Relaxed structures: IrAgCu2Al4

In IrAgCu2Al4, every Ag atom was replaced by Ru or Pt. Each began in the structure of IrAgCu2Al4, and the atoms and the lattice relaxed within its symmetry.

IrAgCu2Al4 (P3m1), relaxed in SOGGA (VASP):
{"group": "P3m1", "cell": {"a": 4.178, "c": 7.809}, "sites": [["Ag", "1b", "1/3", "2/3", 0.2261], ["Al", "1a", 0, 0, 0.6915], ["Al", "1b", "1/3", "2/3", 0.892], ["Al", "1c", "2/3", "1/3", 0.0814], ["Al", "1c", "2/3", "1/3", 0.4358], ["Cu", "1a", 0, 0, 0.3455], ["Cu", "1b", "1/3", "2/3", 0.5658], ["Ir", "1c", "2/3", "1/3", 0.7619]]}

IrAgCu2Al4 (P3m1), relaxed in HSE06 (our DFT code):
{"group": "P3m1", "cell": {"a": 4.219, "c": 7.849}, "sites": [["Ag", "1b", "1/3", "2/3", 0.224], ["Al", "1a", 0, 0, 0.7016], ["Al", "1b", "1/3", "2/3", 0.8901], ["Al", "1c", "2/3", "1/3", 0.0777], ["Al", "1c", "2/3", "1/3", 0.436], ["Cu", "1a", 0, 0, 0.3439], ["Cu", "1b", "1/3", "2/3", 0.5661], ["Ir", "1c", "2/3", "1/3", 0.7606]]}

IrAgCu2Al4 (P3m1), relaxed in HISS+SOC (our DFT code):
{"group": "P3m1", "cell": {"a": 4.209, "c": 7.826}, "sites": [["Ag", "1b", "1/3", "2/3", 0.225], ["Al", "1a", 0, 0, 0.7029], ["Al", "1b", "1/3", "2/3", 0.8899], ["Al", "1c", "2/3", "1/3", 0.0771], ["Al", "1c", "2/3", "1/3", 0.4362], ["Cu", "1a", 0, 0, 0.3416], ["Cu", "1b", "1/3", "2/3", 0.5669], ["Ir", "1c", "2/3", "1/3", 0.7604]]}

IrRuCu2Al4 (P3m1), relaxed in PBEsol (our DFT code):
{"group": "P3m1", "cell": {"a": 4.128, "c": 7.771}, "sites": [["Al", "1a", 0, 0, 0.6897], ["Al", "1b", "1/3", "2/3", 0.9069], ["Al", "1c", "2/3", "1/3", 0.0873], ["Al", "1c", "2/3", "1/3", 0.4269], ["Cu", "1a", 0, 0, 0.326], ["Cu", "1b", "1/3", "2/3", 0.5715], ["Ir", "1c", "2/3", "1/3", 0.7604], ["Ru", "1b", "1/3", "2/3", 0.2312]]}

IrRuCu2Al4 (P3m1), relaxed in SOGGA (VASP):
{"group": "P3m1", "cell": {"a": 4.123, "c": 7.752}, "sites": [["Al", "1a", 0, 0, 0.689], ["Al", "1b", "1/3", "2/3", 0.9069], ["Al", "1c", "2/3", "1/3", 0.0878], ["Al", "1c", "2/3", "1/3", 0.4273], ["Cu", "1a", 0, 0, 0.3245], ["Cu", "1b", "1/3", "2/3", 0.5719], ["Ir", "1c", "2/3", "1/3", 0.7605], ["Ru", "1b", "1/3", "2/3", 0.2322]]}

IrRuCu2Al4 (P3m1), relaxed in r2SCAN+SOC (our DFT code):
{"group": "P3m1", "cell": {"a": 4.134, "c": 7.78}, "sites": [["Al", "1a", 0, 0, 0.6896], ["Al", "1b", "1/3", "2/3", 0.9056], ["Al", "1c", "2/3", "1/3", 0.0867], ["Al", "1c", "2/3", "1/3", 0.4263], ["Cu", "1a", 0, 0, 0.3312], ["Cu", "1b", "1/3", "2/3", 0.5705], ["Ir", "1c", "2/3", "1/3", 0.7604], ["Ru", "1b", "1/3", "2/3", 0.2298]]}

IrRuCu2Al4 (P3m1), relaxed in HSE06 (our DFT code):
{"group": "P3m1", "cell": {"a": 4.144, "c": 7.781}, "sites": [["Al", "1a", 0, 0, 0.6979], ["Al", "1b", "1/3", "2/3", 0.9058], ["Al", "1c", "2/3", "1/3", 0.086], ["Al", "1c", "2/3", "1/3", 0.4245], ["Cu", "1a", 0, 0, 0.3293], ["Cu", "1b", "1/3", "2/3", 0.5704], ["Ir", "1c", "2/3", "1/3", 0.7589], ["Ru", "1b", "1/3", "2/3", 0.2273]]}

IrRuCu2Al4 (P3m1), relaxed in HISS+SOC (our DFT code):
{"group": "P3m1", "cell": {"a": 4.135, "c": 7.75}, "sites": [["Al", "1a", 0, 0, 0.7002], ["Al", "1b", "1/3", "2/3", 0.9048], ["Al", "1c", "2/3", "1/3", 0.0852], ["Al", "1c", "2/3", "1/3", 0.425], ["Cu", "1a", 0, 0, 0.3267], ["Cu", "1b", "1/3", "2/3", 0.5716], ["Ir", "1c", "2/3", "1/3", 0.7589], ["Ru", "1b", "1/3", "2/3", 0.2274]]}

IrPtCu2Al4 (P3m1), relaxed in PBEsol (our DFT code):
{"group": "P3m1", "cell": {"a": 4.134, "c": 7.825}, "sites": [["Al", "1a", 0, 0, 0.6905], ["Al", "1b", "1/3", "2/3", 0.8999], ["Al", "1c", "2/3", "1/3", 0.0851], ["Al", "1c", "2/3", "1/3", 0.433], ["Cu", "1a", 0, 0, 0.3447], ["Cu", "1b", "1/3", "2/3", 0.564], ["Ir", "1c", "2/3", "1/3", 0.7621], ["Pt", "1b", "1/3", "2/3", 0.2207]]}

IrPtCu2Al4 (P3m1), relaxed in SOGGA (VASP):
{"group": "P3m1", "cell": {"a": 4.129, "c": 7.8}, "sites": [["Al", "1a", 0, 0, 0.69], ["Al", "1b", "1/3", "2/3", 0.9002], ["Al", "1c", "2/3", "1/3", 0.0855], ["Al", "1c", "2/3", "1/3", 0.4327], ["Cu", "1a", 0, 0, 0.3427], ["Cu", "1b", "1/3", "2/3", 0.5647], ["Ir", "1c", "2/3", "1/3", 0.762], ["Pt", "1b", "1/3", "2/3", 0.2223]]}

IrPtCu2Al4 (P3m1), relaxed in r2SCAN+SOC (our DFT code):
{"group": "P3m1", "cell": {"a": 4.142, "c": 7.824}, "sites": [["Al", "1a", 0, 0, 0.6912], ["Al", "1b", "1/3", "2/3", 0.8995], ["Al", "1c", "2/3", "1/3", 0.085], ["Al", "1c", "2/3", "1/3", 0.4328], ["Cu", "1a", 0, 0, 0.3457], ["Cu", "1b", "1/3", "2/3", 0.5636], ["Ir", "1c", "2/3", "1/3", 0.7623], ["Pt", "1b", "1/3", "2/3", 0.2199]]}

IrPtCu2Al4 (P3m1), relaxed in HSE06 (our DFT code):
{"group": "P3m1", "cell": {"a": 4.152, "c": 7.864}, "sites": [["Al", "1a", 0, 0, 0.7005], ["Al", "1b", "1/3", "2/3", 0.8999], ["Al", "1c", "2/3", "1/3", 0.0826], ["Al", "1c", "2/3", "1/3", 0.4338], ["Cu", "1a", 0, 0, 0.3394], ["Cu", "1b", "1/3", "2/3", 0.5647], ["Ir", "1c", "2/3", "1/3", 0.7605], ["Pt", "1b", "1/3", "2/3", 0.2187]]}

IrPtCu2Al4 (P3m1), relaxed in HISS+SOC (our DFT code):
{"group": "P3m1", "cell": {"a": 4.141, "c": 7.828}, "sites": [["Al", "1a", 0, 0, 0.7027], ["Al", "1b", "1/3", "2/3", 0.9], ["Al", "1c", "2/3", "1/3", 0.0817], ["Al", "1c", "2/3", "1/3", 0.4333], ["Cu", "1a", 0, 0, 0.3378], ["Cu", "1b", "1/3", "2/3", 0.565], ["Ir", "1c", "2/3", "1/3", 0.7595], ["Pt", "1b", "1/3", "2/3", 0.2199]]}
